Crystal record: Cd4Be3S6Se (R3m)

Cd4Be3S6Se was built from Cd4Zn3S6Se (R3m; itself made from CdS by substitution) by replacing Zn by Be.

VASP relaxed the cell in HSE06, with PBE PAW potentials (Be, S, Se, Cd), a 450 eV cutoff, Gaussian smearing of 0.02 eV, 25% exact exchange screened at 0.2 1/Å, and energies, forces and stresses corrected to twice the k-points along each axis by r2SCAN's change. A copy was also relaxed with r2SCAN (VASP).

Computing times, on virtual CPUs of a shared Intel Xeon server
Method | k-points | One run
HSE06 (VASP) | 3×3×3 | 6.9 min on 16 CPUs
r2SCAN (VASP) | 7×7×7 | 4.4 min on 8 CPUs
One run is the wall time to compute the 14-atom cell from scratch, at fixed geometry with those k-points, plus any analysis of its bands, orbitals and charges, which differs between methods. Semilocal runs correct the energies, forces and stresses of HSE06 (VASP) for a coarse k-mesh, and a single run's time leaves them out.

The formation energy's elemental references include the S8 molecule. The HSE06 k-mesh is coarse, which can put its gap about 0.1 eV off.

Property | Method and value
Band gap (eV) | HSE06 gives 1.84, r2SCAN gives 1.29
Formation energy (eV/atom) | HSE06 gives −0.742, r2SCAN gives −0.795
Volume per atom (Å³) | HSE06 gives 20.85, r2SCAN gives 20.89

In HSE06 the gap is direct; the valence edge is mainly Se p; the conduction edge is mainly Cd s and S s. PBEsol in the program VASP disagrees on the band gap, giving 0.83 eV.

At 0 K, the machine-learned potential PET-OMat-S+D3(BJ) finds no imaginary vibration in a supercell of 56 atoms.

The crystal is trigonal (R3m). Its primitive cell in extended XYZ format, in Å:
14
Lattice="-1.9208 3.327 0 1.9208 3.327 0 -1.9208 -1.109 -22.8413" pbc="T T T"
S -1.921 3.327 -2.083
S 0 2.218 -5.715
S 0 4.436 -9.373
S 0 2.218 -15.956
S -1.921 1.109 -18.643
S -1.921 3.327 -21.315
Be -1.921 3.327 -9.971
Be -1.921 1.109 -16.576
Be -1.921 3.327 -19.261
Se -1.921 3.327 -12.156
Cd 0 2.218 -22.433
Cd 0 2.218 -3.223
Cd 0 4.436 -6.859
Cd 0 2.218 -13.455